Computed properties of Pt2Ni2Ga3Al3 (Pm)

The starting structure is that of Ni2Ga3 (P-3m1), with half of the Ni replaced by Pt and half of the Ga replaced by Al in one ordered arrangement.

We optimised the atoms and lattice with plane-wave PBE, keeping the symmetry. For comparison we relaxed it with the machine-learned potential SevenNet-l3i5.

Computing times, on virtual CPUs of a shared Intel Xeon (Granite Rapids) server
Method | k-points | One run
PBE | 7×8×5 | 4.1 min on 1 CPU
r2SCAN | 7×8×5 | 4.6 min on 4 CPUs
SevenNet-l3i5 | n/a | under 1 s on 1 CPU
One run is the wall time to compute the 10-atom cell from scratch, at fixed geometry with those k-points, plus any analysis of its bands, orbitals and charges, which differs between methods.

The density of states is a broadened average over interpolated bands, and can be 20% or more from the value at the Fermi level itself. The properties listed below are for a state with no moment on Ni. The k-mesh alone can make changes of about 3% in the density of states, so its trend here is hardly resolved.

Property | PBE | SevenNet-l3i5
Formation energy (eV/atom) | −0.640 | −0.675
Volume per atom (Å³) | 15.34 | 15.28
Bulk modulus (GPa) | 133 | 132
Density of states at E_F (states/eV per atom) | 0.23 | n/a
Shear modulus (GPa) | 64 | 38
Highest phonon at Γ (cm⁻¹) | 361 | 325

It has no band gap in PBE.

At 0 K, PBE finds no imaginary vibration at the zone centre.

The crystal is monoclinic, Pm (No. 6), with a = 5.100 Å, b = 4.165 Å, c = 7.223 Å, β = 90.1°. Its sites are Al 1a (0.640, 0, 0.668), 1b (0.348, 1/2, 0.828), 1b (0.010, 1/2, 0.501); Ni 1b (0.144, 1/2, 0.164), 1a (0.157, 0, 0.669); Ga 1b (0.624, 1/2, 0.164), 1a (0.351, 0, 0.342), 1a (0.039, 0, 0.999); Pt 1a (0.847, 0, 0.337), 1b (0.840, 1/2, 0.829).